Relaxed structures: Ba2TiRuO6

Shear strain was applied to Ba2TiRuO6 between [110] and [001]. The strain is the decrease of the right angle between them, in hundredths of a radian. Only the atoms relaxed in the strained cells.

Ba2TiRuO6 (Fm-3m), +1.5% shear strain between [110] and [001], spin-polarized, relaxed in PBE (VASP):
{"group": "C2/m", "cell": {"a": 9.786, "b": 5.69, "c": 5.69, "beta": 124.69}, "sites": [["Ba", "4i", 0.25, 0.5, 0.2505], ["O", "4i", 0.2487, 0, 0.2482], ["O", "8j", 0.0002, 0.2486, 0.7516], ["Ru", "2d", 0, 0.5, 0.5], ["Ti", "2a", 0, 0, 0]]}

Ba2TiRuO6 (Fm-3m), +3% shear strain between [110] and [001], spin-polarized, relaxed in PBE (VASP):
{"group": "C2/m", "cell": {"a": 9.716, "b": 5.69, "c": 5.691, "beta": 124.11}, "sites": [["Ba", "4i", 0.25, 0.5, 0.2511], ["O", "4i", 0.2487, 0, 0.2478], ["O", "8j", 0.0004, 0.2486, 0.7518], ["Ru", "2d", 0, 0.5, 0.5], ["Ti", "2a", 0, 0, 0]]}

Ba2TiRuO6 (Fm-3m), +4.5% shear strain between [110] and [001], spin-polarized, relaxed in PBE (VASP):
{"group": "C2/m", "cell": {"a": 9.646, "b": 5.69, "c": 5.691, "beta": 123.54}, "sites": [["Ba", "4i", 0.25, 0.5, 0.2516], ["O", "4i", 0.2487, 0, 0.2474], ["O", "8j", 0.0006, 0.2486, 0.7519], ["Ru", "2d", 0, 0.5, 0.5], ["Ti", "2a", 0, 0, 0]]}
